Crystal record: Rh10HfGe5 (Pm)

Rh10HfGe5 was modelled from Rh5Si3 (Pbam) by replacing 83.3% of the Si by Ge in an ordered pattern, then replacing Si by Hf.

The geometry is from r2SCAN (our DFT code, 500 eV cutoff) under symmetry constraints. Values from the hybrid HSE06 (our DFT code) and the machine-learned potential PET-OMAD-S follow a separate relaxation.

Computing times, on virtual CPUs of a shared AMD EPYC server
Method | k-points | One run
r2SCAN (our DFT code) | 6×3×8 | 2.5 min on 2 CPUs
r2SCAN (VASP) | 6×3×8 | not given
MS-PBEl (VASP) | 6×3×8 | not given
r2SCAN+SOC (our DFT code) | 6×3×8 | 4.7 min on 6 CPUs
HSE06 (our DFT code) | 6×3×8 | 2.7 min on 12 CPUs
PET-OMAD-S | n/a | under 1 s on 1 CPU
One run is the wall time to compute the 16-atom cell from scratch, at fixed geometry with those k-points, plus any analysis of its bands, orbitals and charges, which differs between methods.

HSE06 tends to make a metal's bands too wide and its moments too large, so a GGA is often nearer to measurement. The density of states is a broadened average over interpolated bands, and can be 20% or more from the value at the Fermi level itself.

The crystal is monoclinic (Pm). Its primitive cell in POSCAR format:
Rh10HfGe5
1.0
5.4854 -0.1699 0
-0.3239 10.4304 0
0 0 4.0158
Ge Hf Rh
5 1 10
Direct
0.0088 0.5039 0
0.547 0.004 0
0.1282 0.8526 0.5
0.6079 0.6439 0.5
0.3812 0.3343 0.5
0.8631 0.1423 0.5
0.0271 0.9894 0
0.4782 0.5038 0
0.1176 0.2816 0
0.8511 0.7164 0
0.6101 0.2408 0
0.3683 0.7829 0
0.1669 0.6182 0.5
0.813 0.4038 0.5
0.6896 0.8866 0.5
0.3418 0.0954 0.5

At 0 K, PET-OMAD-S finds no imaginary vibration in a supercell of 64 atoms.

Method | Formation energy (eV/atom) | Volume per atom (Å³) | Bulk modulus (GPa) | Density of states within 0.4 eV of E_F (states/eV per atom)
r2SCAN | −0.592 | 14.35 | n/a | 0.46
HSE06 | −0.792 | 14.17 | n/a | 0.32
PET-OMAD-S | −0.622 | 14.04 | 197 | n/a

It has no band gap in r2SCAN, and the states at the Fermi level are mainly Rh d. It has none in HSE06 either.